Relaxed structures: Y2CaSe4

In Y2CaSe4, a fraction x of the Ca atoms was replaced by Cd. Every composition used one cell of 14 atoms with 2 of these sites, and the atoms and the lattice relaxed.

Y2CaSe4 (Fd-3m), relaxed in r2SCAN (VASP):
{"group": "Fd-3m", "origin": 2, "cell": {"a": 11.986}, "sites": [["Ca", "8a", 0.125, 0.125, 0.125], ["Se", "32e", 0.0107, 0.0107, 0.7393], ["Y", "16d", 0, 0, 0.5]]}

Y4CaCdSe8 (F-43m), relaxed in r2SCAN (VASP):
{"group": "F-43m", "cell": {"a": 11.862}, "sites": [["Ca", "4a", 0, 0, 0], ["Cd", "4c", 0.25, 0.25, 0.25], ["Se", "16e", 0.1183, 0.1183, 0.3817], ["Se", "16e", 0.1356, 0.1356, 0.8644], ["Y", "16e", 0.1253, 0.1253, 0.6253]]}

Y4CaCdSe8 (F-43m), relaxed in PBE (VASP):
{"group": "F-43m", "cell": {"a": 11.914}, "sites": [["Ca", "4a", 0, 0, 0], ["Cd", "4d", 0.25, 0.25, 0.75], ["Se", "16e", 0.1179, 0.1179, 0.6179], ["Se", "16e", 0.1357, 0.1357, 0.1357], ["Y", "16e", 0.1254, 0.1254, 0.3746]]}

Y2CdSe4 (Fd-3m), relaxed in r2SCAN (VASP):
{"group": "Fd-3m", "origin": 2, "cell": {"a": 11.735}, "sites": [["Cd", "8a", 0.125, 0.125, 0.125], ["Se", "32e", 0.0065, 0.0065, 0.7435], ["Y", "16d", 0, 0, 0.5]]}
